Relaxed structures: Ga6AlAsSb6

Biaxial strain was applied to Ga6AlAsSb6 in the (0001) plane. Positive strain is tensile. Indices refer to the conventional cell of the ordered crystal (R3m). The atoms and the rest of the lattice relaxed, so that the only stress is the imposed one.

Ga6AlAsSb6 (R3m), -2% biaxial strain in the (0001) plane, relaxed in r2SCAN (VASP):
{"group": "R3m", "cell": {"a": 4.215, "c": 74.374}, "sites": [["Al", "3a", 0, 0, 0.4284], ["As", "3a", 0, 0, 0.2502], ["Ga", "3a", 0, 0, 0.1437], ["Ga", "3a", 0, 0, 0.2833], ["Ga", "3a", 0, 0, 0.5736], ["Ga", "3a", 0, 0, 0.713], ["Ga", "3a", 0, 0, 0.8585], ["Ga", "3a", 0, 0, 0.9981], ["Sb", "3a", 0, 0, 0.108], ["Sb", "3a", 0, 0, 0.3925], ["Sb", "3a", 0, 0, 0.5378], ["Sb", "3a", 0, 0, 0.6775], ["Sb", "3a", 0, 0, 0.8229], ["Sb", "3a", 0, 0, 0.9626]]}

Ga6AlAsSb6 (R3m), -2% biaxial strain in the (0001) plane, relaxed in PBEsol (VASP):
{"group": "R3m", "cell": {"a": 4.201, "c": 74.209}, "sites": [["Al", "3a", 0, 0, 0.5717], ["As", "3a", 0, 0, 0.7499], ["Ga", "3a", 0, 0, 0.0019], ["Ga", "3a", 0, 0, 0.1414], ["Ga", "3a", 0, 0, 0.2871], ["Ga", "3a", 0, 0, 0.4264], ["Ga", "3a", 0, 0, 0.7168], ["Ga", "3a", 0, 0, 0.8563], ["Sb", "3a", 0, 0, 0.0374], ["Sb", "3a", 0, 0, 0.177], ["Sb", "3a", 0, 0, 0.3226], ["Sb", "3a", 0, 0, 0.4621], ["Sb", "3a", 0, 0, 0.6076], ["Sb", "3a", 0, 0, 0.8919]]}

Ga6AlAsSb6 (R3m), -1% biaxial strain in the (0001) plane, relaxed in r2SCAN (VASP):
{"group": "R3m", "cell": {"a": 4.258, "c": 74.021}, "sites": [["Al", "3a", 0, 0, 0.4285], ["As", "3a", 0, 0, 0.2502], ["Ga", "3a", 0, 0, 0.1437], ["Ga", "3a", 0, 0, 0.2834], ["Ga", "3a", 0, 0, 0.5736], ["Ga", "3a", 0, 0, 0.7132], ["Ga", "3a", 0, 0, 0.8586], ["Ga", "3a", 0, 0, 0.9983], ["Sb", "3a", 0, 0, 0.1079], ["Sb", "3a", 0, 0, 0.3924], ["Sb", "3a", 0, 0, 0.5377], ["Sb", "3a", 0, 0, 0.6774], ["Sb", "3a", 0, 0, 0.8228], ["Sb", "3a", 0, 0, 0.9625]]}

Ga6AlAsSb6 (R3m), -1% biaxial strain in the (0001) plane, relaxed in PBEsol (VASP):
{"group": "R3m", "cell": {"a": 4.244, "c": 73.824}, "sites": [["Al", "3a", 0, 0, 0.4284], ["As", "3a", 0, 0, 0.2501], ["Ga", "3a", 0, 0, 0.1438], ["Ga", "3a", 0, 0, 0.2833], ["Ga", "3a", 0, 0, 0.5737], ["Ga", "3a", 0, 0, 0.7131], ["Ga", "3a", 0, 0, 0.8587], ["Ga", "3a", 0, 0, 0.9982], ["Sb", "3a", 0, 0, 0.108], ["Sb", "3a", 0, 0, 0.3923], ["Sb", "3a", 0, 0, 0.5377], ["Sb", "3a", 0, 0, 0.6774], ["Sb", "3a", 0, 0, 0.8229], ["Sb", "3a", 0, 0, 0.9625]]}

Ga6AlAsSb6 (R3m), +1% biaxial strain in the (0001) plane, relaxed in r2SCAN (VASP):
{"group": "R3m", "cell": {"a": 4.344, "c": 73.339}, "sites": [["Al", "3a", 0, 0, 0.4287], ["As", "3a", 0, 0, 0.25], ["Ga", "3a", 0, 0, 0.1439], ["Ga", "3a", 0, 0, 0.2836], ["Ga", "3a", 0, 0, 0.5738], ["Ga", "3a", 0, 0, 0.7134], ["Ga", "3a", 0, 0, 0.8588], ["Ga", "3a", 0, 0, 0.9985], ["Sb", "3a", 0, 0, 0.1076], ["Sb", "3a", 0, 0, 0.3922], ["Sb", "3a", 0, 0, 0.5374], ["Sb", "3a", 0, 0, 0.6772], ["Sb", "3a", 0, 0, 0.8226], ["Sb", "3a", 0, 0, 0.9623]]}

Ga6AlAsSb6 (R3m), +1% biaxial strain in the (0001) plane, relaxed in PBEsol (VASP):
{"group": "R3m", "cell": {"a": 4.33, "c": 73.085}, "sites": [["Al", "3a", 0, 0, 0.4287], ["As", "3a", 0, 0, 0.2499], ["Ga", "3a", 0, 0, 0.144], ["Ga", "3a", 0, 0, 0.2836], ["Ga", "3a", 0, 0, 0.5738], ["Ga", "3a", 0, 0, 0.7133], ["Ga", "3a", 0, 0, 0.8588], ["Ga", "3a", 0, 0, 0.9985], ["Sb", "3a", 0, 0, 0.1077], ["Sb", "3a", 0, 0, 0.3921], ["Sb", "3a", 0, 0, 0.5375], ["Sb", "3a", 0, 0, 0.6772], ["Sb", "3a", 0, 0, 0.8226], ["Sb", "3a", 0, 0, 0.9623]]}

Ga6AlAsSb6 (R3m), +2% biaxial strain in the (0001) plane, relaxed in r2SCAN (VASP):
{"group": "R3m", "cell": {"a": 4.387, "c": 73.012}, "sites": [["Al", "3a", 0, 0, 0.4288], ["As", "3a", 0, 0, 0.25], ["Ga", "3a", 0, 0, 0.1439], ["Ga", "3a", 0, 0, 0.2837], ["Ga", "3a", 0, 0, 0.5738], ["Ga", "3a", 0, 0, 0.7135], ["Ga", "3a", 0, 0, 0.8589], ["Ga", "3a", 0, 0, 0.9986], ["Sb", "3a", 0, 0, 0.1075], ["Sb", "3a", 0, 0, 0.3921], ["Sb", "3a", 0, 0, 0.5373], ["Sb", "3a", 0, 0, 0.6772], ["Sb", "3a", 0, 0, 0.8224], ["Sb", "3a", 0, 0, 0.9623]]}

Ga6AlAsSb6 (R3m), +2% biaxial strain in the (0001) plane, relaxed in PBEsol (VASP):
{"group": "R3m", "cell": {"a": 4.373, "c": 72.724}, "sites": [["Al", "3a", 0, 0, 0.5712], ["As", "3a", 0, 0, 0.7501], ["Ga", "3a", 0, 0, 0.0014], ["Ga", "3a", 0, 0, 0.1411], ["Ga", "3a", 0, 0, 0.2865], ["Ga", "3a", 0, 0, 0.4261], ["Ga", "3a", 0, 0, 0.7163], ["Ga", "3a", 0, 0, 0.856], ["Sb", "3a", 0, 0, 0.0378], ["Sb", "3a", 0, 0, 0.1775], ["Sb", "3a", 0, 0, 0.3229], ["Sb", "3a", 0, 0, 0.4627], ["Sb", "3a", 0, 0, 0.6079], ["Sb", "3a", 0, 0, 0.8925]]}

Ga6AlAsSb6 (R3m), +2% biaxial strain in the (0001) plane, other dimensions held, relaxed in r2SCAN (VASP):
{"group": "R3m", "cell": {"a": 4.387, "c": 73.677}, "sites": [["Al", "3a", 0, 0, 0.4287], ["As", "3a", 0, 0, 0.2501], ["Ga", "3a", 0, 0, 0.1439], ["Ga", "3a", 0, 0, 0.2836], ["Ga", "3a", 0, 0, 0.5738], ["Ga", "3a", 0, 0, 0.7134], ["Ga", "3a", 0, 0, 0.8588], ["Ga", "3a", 0, 0, 0.9985], ["Sb", "3a", 0, 0, 0.1075], ["Sb", "3a", 0, 0, 0.3922], ["Sb", "3a", 0, 0, 0.5374], ["Sb", "3a", 0, 0, 0.6772], ["Sb", "3a", 0, 0, 0.8225], ["Sb", "3a", 0, 0, 0.9623]]}

Ga6AlAsSb6 (R3m), +2% biaxial strain in the (0001) plane, other dimensions held, relaxed in PBEsol (VASP):
{"group": "R3m", "cell": {"a": 4.373, "c": 73.453}, "sites": [["Al", "3a", 0, 0, 0.5713], ["As", "3a", 0, 0, 0.75], ["Ga", "3a", 0, 0, 0.0015], ["Ga", "3a", 0, 0, 0.1412], ["Ga", "3a", 0, 0, 0.2866], ["Ga", "3a", 0, 0, 0.4262], ["Ga", "3a", 0, 0, 0.7164], ["Ga", "3a", 0, 0, 0.856], ["Sb", "3a", 0, 0, 0.0377], ["Sb", "3a", 0, 0, 0.1774], ["Sb", "3a", 0, 0, 0.3228], ["Sb", "3a", 0, 0, 0.4626], ["Sb", "3a", 0, 0, 0.6079], ["Sb", "3a", 0, 0, 0.8924]]}
